Relaxed structures: YAgAl

Films of YAgAl with (11-20) faces were cut to different thicknesses. Each has the bulk's composition, and bare surfaces. The in-plane lattice was held at the bulk's, and all atoms relaxed.

YAgAl (P-6m2), relaxed in PBEsol:
{"group": "P-6m2", "cell": {"a": 4.57, "c": 6.956}, "sites": [["Ag", "2h", "1/3", "2/3", 0.2438], ["Al", "2i", "2/3", "1/3", 0.2734], ["Y", "1a", 0, 0, 0], ["Y", "1b", 0, 0, 0.5]]}

YAgAl (P-6m2), relaxed in r2SCAN+D3(BJ)-ATM:
{"group": "P-6m2", "cell": {"a": 4.594, "c": 7.01}, "sites": [["Ag", "2h", "1/3", "2/3", 0.2448], ["Al", "2i", "2/3", "1/3", 0.277], ["Y", "1a", 0, 0, 0], ["Y", "1b", 0, 0, 0.5]]}

The (11-20) surface of YAgAl (P-6m2), 4.6 Å film, relaxed in r2SCAN (doubtful: the cells may differ in a second way, such as a distortion that only some of them made, so their differences needn't come from the stated change):
12
Lattice="7.0582 0 0 0 7.9809 0 0 0 15.2852" pbc="T T F"
Ag 1.866 1.337 6.485
Ag 5.192 1.337 6.485
Y 3.529 3.987 6.458
Al 2.073 6.625 6.478
Al 4.985 6.625 6.478
Y 0 4.031 6.873
Y 0 0.041 8.413
Al 2.073 2.635 8.808
Al 4.985 2.635 8.808
Ag 1.866 5.328 8.8
Ag 5.192 5.328 8.8
Y 3.529 7.978 8.827

The (11-20) surface of YAgAl (P-6m2), 4.6 Å film, relaxed in PBEsol (doubtful: the cells may differ in a second way, such as a distortion that only some of them made, so their differences needn't come from the stated change):
12
Lattice="6.9555 0 0 0 7.916 0 0 0 15.2852" pbc="T T F"
Ag 1.772 1.332 6.509
Ag 5.183 1.332 6.509
Al 1.984 6.575 6.452
Al 4.971 6.575 6.452
Y 3.478 3.952 6.553
Y 0 3.983 6.823
Y 0 0.025 8.462
Y 3.478 7.91 8.732
Al 1.984 2.617 8.833
Al 4.971 2.617 8.833
Ag 1.772 5.29 8.776
Ag 5.183 5.29 8.776

The (11-20) surface of YAgAl (P-6m2), 4.6 Å film, relaxed in r2SCAN+D3(BJ)-ATM (doubtful: the cells may differ in a second way, such as a distortion that only some of them made, so their differences needn't come from the stated change):
12
Lattice="7.0105 0 0 0 7.9574 0 0 0 15.2852" pbc="T T F"
Y 3.505 3.971 6.437
Ag 1.849 1.333 6.487
Ag 5.162 1.333 6.487
Al 2.059 6.607 6.477
Al 4.952 6.607 6.477
Y 0 4.02 6.859
Y 0 0.041 8.426
Al 2.059 2.628 8.809
Al 4.952 2.628 8.809
Ag 1.849 5.312 8.798
Ag 5.162 5.312 8.798
Y 3.505 7.95 8.848

The (11-20) surface of YAgAl (P-6m2), 6.9 Å film, relaxed in r2SCAN (doubtful: the cells may differ in a second way, such as a distortion that only some of them made, so their differences needn't come from the stated change):
18
Lattice="7.0582 0 0 0 7.9809 0 0 0 17.5705" pbc="T T F"
Al 2.205 6.604 6.437
Al 4.853 6.604 6.437
Ag 1.48 1.245 6.6
Ag 5.578 1.245 6.6
Y 3.529 3.709 6.595
Y 0 4.396 6.625
Y 3.529 0.284 8.785
Al 1.431 2.765 8.785
Al 5.627 2.765 8.785
Ag 2.071 5.368 8.785
Ag 4.987 5.368 8.785
Y 0 7.673 8.785
Y 0 4.396 10.945
Ag 1.48 1.245 10.971
Ag 5.578 1.245 10.971
Y 3.529 3.709 10.975
Al 2.205 6.604 11.133
Al 4.853 6.604 11.133

The (11-20) surface of YAgAl (P-6m2), 6.9 Å film, relaxed in PBEsol (doubtful: the cells may differ in a second way, such as a distortion that only some of them made, so their differences needn't come from the stated change):
18
Lattice="6.9555 0 0 0 7.916 0 0 0 17.5705" pbc="T T F"
Al 2.147 6.566 6.447
Al 4.809 6.566 6.447
Ag 1.452 1.242 6.617
Ag 5.504 1.242 6.617
Y 3.478 3.665 6.609
Y 0 4.32 6.638
Y 3.478 0.302 8.785
Al 1.418 2.747 8.785
Al 5.537 2.747 8.785
Ag 2.05 5.325 8.785
Ag 4.906 5.325 8.785
Y 0 7.594 8.785
Y 0 4.32 10.932
Ag 1.452 1.242 10.954
Ag 5.504 1.242 10.954
Y 3.478 3.665 10.961
Al 2.147 6.566 11.123
Al 4.809 6.566 11.123

The (11-20) surface of YAgAl (P-6m2), 6.9 Å film, relaxed in r2SCAN+D3(BJ)-ATM (doubtful: the cells may differ in a second way, such as a distortion that only some of them made, so their differences needn't come from the stated change):
18
Lattice="7.0105 0 0 0 7.9574 0 0 0 17.5705" pbc="T T F"
Al 2.182 6.586 6.44
Al 4.829 6.586 6.44
Ag 1.473 1.246 6.6
Ag 5.537 1.246 6.6
Y 3.505 3.702 6.581
Y 0 4.366 6.609
Y 3.505 0.281 8.785
Al 1.424 2.759 8.785
Al 5.587 2.759 8.785
Ag 2.054 5.35 8.785
Ag 4.957 5.35 8.785
Y 0 7.651 8.785
Ag 1.473 1.246 10.971
Ag 5.537 1.246 10.971
Y 3.505 3.702 10.99
Y 0 4.366 10.962
Al 2.182 6.586 11.131
Al 4.829 6.586 11.131

The (11-20) surface of YAgAl (P-6m2), 9.1 Å film, relaxed in r2SCAN (doubtful: the cells may differ in a second way, such as a distortion that only some of them made, so their differences needn't come from the stated change):
24
Lattice="7.0582 0 0 0 7.9809 0 0 0 19.8557" pbc="T T F"
Y 3.529 3.936 6.346
Al 2.071 6.572 6.429
Al 4.987 6.572 6.429
Ag 1.496 1.263 6.57
Ag 5.562 1.263 6.57
Y 0 4.2 6.779
Y 3.529 0.043 8.635
Al 2.049 2.726 8.748
Al 5.01 2.726 8.748
Y 0 7.9 8.831
Ag 1.954 5.342 8.864
Ag 5.104 5.342 8.864
Ag 1.954 1.351 10.992
Ag 5.104 1.351 10.992
Y 0 3.909 11.024
Al 2.049 6.717 11.108
Al 5.01 6.717 11.108
Y 3.529 4.033 11.221
Y 0 0.21 13.076
Ag 1.496 5.254 13.285
Ag 5.562 5.254 13.285
Al 2.071 2.582 13.427
Al 4.987 2.582 13.427
Y 3.529 7.926 13.51

The (11-20) surface of YAgAl (P-6m2), 9.1 Å film, relaxed in PBEsol (doubtful: the cells may differ in a second way, such as a distortion that only some of them made, so their differences needn't come from the stated change):
24
Lattice="6.9555 0 0 0 7.916 0 0 0 19.8557" pbc="T T F"
Y 3.478 3.87 6.385
Al 2.009 6.529 6.443
Al 4.947 6.529 6.443
Ag 1.475 1.259 6.599
Ag 5.48 1.259 6.599
Y 0 4.126 6.813
Y 3.478 0.059 8.646
Al 1.985 2.703 8.777
Al 4.97 2.703 8.777
Ag 1.939 5.304 8.846
Ag 5.016 5.304 8.846
Y 0 7.85 8.858
Ag 1.939 1.346 11.01
Ag 5.016 1.346 11.01
Y 0 3.892 10.998
Al 1.985 6.661 11.078
Al 4.97 6.661 11.078
Y 3.478 4.017 11.21
Y 0 0.168 13.043
Ag 1.475 5.217 13.256
Ag 5.48 5.217 13.256
Al 2.009 2.571 13.413
Al 4.947 2.571 13.413
Y 3.478 7.828 13.471

The (11-20) surface of YAgAl (P-6m2), 9.1 Å film, relaxed in r2SCAN+D3(BJ)-ATM (doubtful: the cells may differ in a second way, such as a distortion that only some of them made, so their differences needn't come from the stated change):
24
Lattice="7.0105 0 0 0 7.9574 0 0 0 19.8557" pbc="T T F"
Y 3.505 3.911 6.344
Al 2.054 6.554 6.431
Al 4.956 6.554 6.431
Ag 1.49 1.262 6.573
Ag 5.521 1.262 6.573
Y 0 4.18 6.778
Y 3.505 0.045 8.637
Al 2.029 2.719 8.754
Al 4.981 2.719 8.754
Y 0 7.883 8.843
Ag 1.94 5.328 8.861
Ag 5.071 5.328 8.861
Ag 1.94 1.349 10.994
Ag 5.071 1.349 10.994
Y 0 3.904 11.013
Al 2.029 6.698 11.102
Al 4.981 6.698 11.102
Y 3.505 4.024 11.219
Y 0 0.201 13.078
Ag 1.49 5.24 13.283
Ag 5.521 5.24 13.283
Al 2.054 2.575 13.425
Al 4.956 2.575 13.425
Y 3.505 7.89 13.512

The (11-20) surface of YAgAl (P-6m2), 11.4 Å film, relaxed in r2SCAN (doubtful: the cells may differ in a second way, such as a distortion that only some of them made, so their differences needn't come from the stated change):
30
Lattice="7.0582 0 0 0 7.9809 0 0 0 22.1409" pbc="T T F"
Al 2.192 6.588 6.474
Al 4.867 6.588 6.474
Ag 1.503 1.244 6.574
Ag 5.555 1.244 6.574
Y 3.529 3.745 6.622
Y 0 4.312 6.566
Y 0 7.708 8.749
Y 3.529 0.273 8.766
Al 1.412 2.722 8.789
Al 5.646 2.722 8.789
Ag 2.037 5.336 8.832
Ag 5.021 5.336 8.832
Ag 1.503 1.333 11.07
Ag 5.555 1.333 11.07
Y 3.529 3.694 11.07
Y 0 4.321 11.07
Al 2.136 6.697 11.07
Al 4.922 6.697 11.07
Ag 2.037 5.336 13.309
Ag 5.021 5.336 13.309
Y 3.529 0.273 13.375
Al 1.412 2.722 13.352
Al 5.646 2.722 13.352
Y 0 7.708 13.392
Y 3.529 3.745 15.519
Ag 1.503 1.244 15.567
Ag 5.555 1.244 15.567
Y 0 4.312 15.575
Al 2.192 6.588 15.667
Al 4.867 6.588 15.667

The (11-20) surface of YAgAl (P-6m2), 11.4 Å film, relaxed in PBEsol (doubtful: the cells may differ in a second way, such as a distortion that only some of them made, so their differences needn't come from the stated change):
30
Lattice="6.9555 0 0 0 7.916 0 0 0 22.1409" pbc="T T F"
Al 2.141 6.546 6.502
Al 4.814 6.546 6.502
Ag 1.471 1.239 6.617
Ag 5.485 1.239 6.617
Y 0 4.249 6.62
Y 3.478 3.685 6.656
Y 3.478 0.285 8.797
Al 1.403 2.702 8.82
Al 5.553 2.702 8.82
Ag 2.02 5.294 8.839
Ag 4.935 5.294 8.839
Y 0 7.636 8.774
Ag 1.475 1.324 11.07
Ag 5.481 1.324 11.07
Y 3.478 3.669 11.07
Y 0 4.295 11.07
Al 2.088 6.648 11.07
Al 4.867 6.648 11.07
Y 3.478 0.285 13.344
Al 1.403 2.702 13.321
Al 5.553 2.702 13.321
Ag 2.02 5.294 13.302
Ag 4.935 5.294 13.302
Y 0 7.636 13.367
Ag 1.471 1.239 15.524
Ag 5.485 1.239 15.524
Y 3.478 3.685 15.485
Y 0 4.249 15.521
Al 2.141 6.546 15.639
Al 4.814 6.546 15.639

The (11-20) surface of YAgAl (P-6m2), 11.4 Å film, relaxed in r2SCAN+D3(BJ)-ATM (doubtful: the cells may differ in a second way, such as a distortion that only some of them made, so their differences needn't come from the stated change):
30
Lattice="7.0105 0 0 0 7.9574 0 0 0 22.1409" pbc="T T F"
Al 2.173 6.571 6.481
Al 4.838 6.571 6.481
Ag 1.493 1.244 6.581
Ag 5.518 1.244 6.581
Y 3.505 3.729 6.62
Y 0 4.291 6.567
Y 3.505 0.274 8.774
Al 1.405 2.715 8.796
Al 5.605 2.715 8.796
Ag 2.023 5.32 8.835
Ag 4.988 5.32 8.835
Y 0 7.685 8.759
Ag 1.495 1.33 11.07
Ag 5.516 1.33 11.07
Y 3.505 3.685 11.07
Y 0 4.306 11.07
Al 2.118 6.677 11.07
Al 4.893 6.677 11.07
Al 1.405 2.715 13.345
Al 5.605 2.715 13.345
Ag 2.023 5.32 13.306
Ag 4.988 5.32 13.306
Y 3.505 0.274 13.366
Y 0 7.685 13.382
Y 3.505 3.729 15.521
Ag 1.493 1.244 15.56
Ag 5.518 1.244 15.56
Y 0 4.291 15.573
Al 2.173 6.571 15.66
Al 4.838 6.571 15.66
